Relaxed structures: LaAgPb

The outermost plane of Ag on both faces of a (11-20) film of LaAgPb was replaced by Mg, Cu or Au. The film has 18 atoms in its cell. They relaxed, at the in-plane lattice that an earlier step gave it.

A (11-20) film of LaAgPb, about 7 Å thick, relaxed in PBEsol:
18
Lattice="7.7511 0 0 0 8.4236 0 0 0 17.8638" pbc="T T F"
Pb 1.583 1.521 6.268
Pb 5.459 6.903 6.268
Ag 6.426 1.188 6.578
Ag 2.551 7.235 6.578
La 3.874 4.014 6.661
La 7.75 4.409 6.661
La 3.945 0.216 8.932
Ag 1.652 2.683 8.932
Pb 5.987 2.857 8.932
Pb 2.111 5.567 8.932
Ag 5.528 5.74 8.932
La 0.069 8.207 8.932
La 3.874 4.014 11.203
La 7.75 4.409 11.203
Ag 6.426 1.188 11.285
Ag 2.551 7.235 11.285
Pb 1.583 1.521 11.596
Pb 5.459 6.903 11.596

A (11-20) film of LaAgPb, about 7 Å thick, relaxed in r2SCAN:
18
Lattice="7.7511 0 0 0 8.4236 0 0 0 17.8638" pbc="T T F"
Pb 1.595 1.542 6.211
Pb 5.47 6.882 6.211
Ag 6.431 1.168 6.504
Ag 2.555 7.255 6.504
La 3.824 4.076 6.629
La 7.7 4.348 6.629
La 3.968 0.037 8.932
Ag 1.94 2.674 8.932
Pb 5.744 2.82 8.932
Pb 1.869 5.604 8.932
Ag 5.816 5.75 8.932
La 0.092 8.387 8.932
La 3.824 4.076 11.234
La 7.7 4.348 11.234
Ag 6.431 1.168 11.36
Ag 2.555 7.255 11.36
Pb 1.595 1.542 11.653
Pb 5.47 6.882 11.653

A (11-20) film of LaAgPb, about 7 Å thick, with Mg for the outermost Ag, relaxed in PBEsol:
18
Lattice="7.7511 0 0 0 8.4236 0 0 0 18.3282" pbc="T T F"
Mg 6.38 1.253 6.458
Mg 2.504 7.17 6.458
Pb 1.678 1.55 6.554
Pb 5.553 6.874 6.554
La 3.885 4.001 6.898
La 0.009 4.422 6.898
La 3.92 0.245 9.164
Ag 1.524 2.725 9.164
Pb 6.025 2.783 9.164
Pb 2.149 5.64 9.164
Ag 5.4 5.698 9.164
La 0.044 8.178 9.164
La 3.885 4.001 11.431
La 0.009 4.422 11.431
Pb 1.678 1.55 11.774
Pb 5.553 6.874 11.774
Mg 6.38 1.253 11.871
Mg 2.504 7.17 11.871

A (11-20) film of LaAgPb, about 7 Å thick, with Mg for the outermost Ag, relaxed in r2SCAN:
18
Lattice="7.7511 0 0 0 8.4236 0 0 0 18.3282" pbc="T T F"
Mg 6.401 1.248 6.39
Mg 2.525 7.175 6.39
Pb 1.66 1.529 6.521
Pb 5.536 6.895 6.521
La 3.883 4 6.851
La 0.008 4.424 6.851
La 3.912 0.234 9.164
Ag 1.547 2.714 9.164
Pb 6.004 2.772 9.164
Pb 2.129 5.652 9.164
Ag 5.423 5.709 9.164
La 0.036 8.189 9.164
La 3.883 4 11.477
La 0.008 4.424 11.477
Pb 1.66 1.529 11.807
Pb 5.536 6.895 11.807
Mg 6.401 1.248 11.938
Mg 2.525 7.175 11.938

A (11-20) film of LaAgPb, about 7 Å thick, with Cu for the outermost Ag, relaxed in PBEsol:
18
Lattice="7.7511 0 0 0 8.4236 0 0 0 18.3282" pbc="T T F"
Pb 1.585 1.404 6.568
Pb 5.46 7.019 6.568
La 3.778 4.244 6.928
La 7.654 4.18 6.928
Cu 6.52 1.151 7.029
Cu 2.644 7.272 7.029
La 3.925 0.078 9.164
Ag 1.978 2.731 9.164
Pb 5.683 2.781 9.164
Pb 1.807 5.642 9.164
Ag 5.854 5.693 9.164
La 0.049 8.345 9.164
Cu 6.52 1.151 11.299
Cu 2.644 7.272 11.299
La 3.778 4.244 11.4
La 7.654 4.18 11.4
Pb 1.585 1.404 11.76
Pb 5.46 7.019 11.76

A (11-20) film of LaAgPb, about 7 Å thick, with Cu for the outermost Ag, relaxed in r2SCAN:
18
Lattice="7.7511 0 0 0 8.4236 0 0 0 18.3282" pbc="T T F"
Pb 1.574 1.415 6.508
Pb 5.45 7.008 6.508
La 3.779 4.211 6.893
La 7.655 4.212 6.893
Cu 6.529 1.131 6.976
Cu 2.653 7.293 6.976
La 3.933 0.065 9.164
Ag 1.955 2.706 9.164
Pb 5.7 2.785 9.164
Pb 1.824 5.638 9.164
Ag 5.831 5.718 9.164
La 0.058 8.359 9.164
Cu 6.529 1.131 11.352
La 3.779 4.211 11.435
La 7.655 4.212 11.435
Cu 2.653 7.293 11.352
Pb 1.574 1.415 11.821
Pb 5.45 7.008 11.821

A (11-20) film of LaAgPb, about 7 Å thick, with Au for the outermost Ag, relaxed in PBEsol:
18
Lattice="7.7511 0 0 0 8.4236 0 0 0 18.3282" pbc="T T F"
Pb 1.645 1.476 6.461
Pb 5.521 6.948 6.461
La 3.713 4.249 6.859
La 7.588 4.174 6.859
Au 6.48 1.209 6.958
Au 2.604 7.215 6.958
La 4.036 0.025 9.164
Ag 2.11 2.648 9.164
Pb 5.53 2.922 9.164
Pb 1.655 5.502 9.164
Ag 5.986 5.775 9.164
La 0.16 8.399 9.164
Au 6.48 1.209 11.37
Au 2.604 7.215 11.37
La 3.713 4.249 11.469
La 7.588 4.174 11.469
Pb 1.645 1.476 11.867
Pb 5.521 6.948 11.867

A (11-20) film of LaAgPb, about 7 Å thick, with Au for the outermost Ag, relaxed in r2SCAN:
18
Lattice="7.7511 0 0 0 8.4236 0 0 0 18.3282" pbc="T T F"
Pb 1.633 1.477 6.399
Pb 5.509 6.947 6.399
La 3.734 4.215 6.824
La 7.61 4.209 6.824
Au 6.474 1.207 6.894
Au 2.599 7.217 6.894
La 0.144 0 9.164
La 4.02 0 9.164
Ag 2.101 2.631 9.164
Pb 5.547 2.916 9.164
Pb 1.672 5.508 9.164
Ag 5.977 5.793 9.164
Au 6.474 1.207 11.434
Au 2.599 7.217 11.434
La 3.734 4.215 11.504
La 7.61 4.209 11.504
Pb 1.633 1.477 11.929
Pb 5.509 6.947 11.929
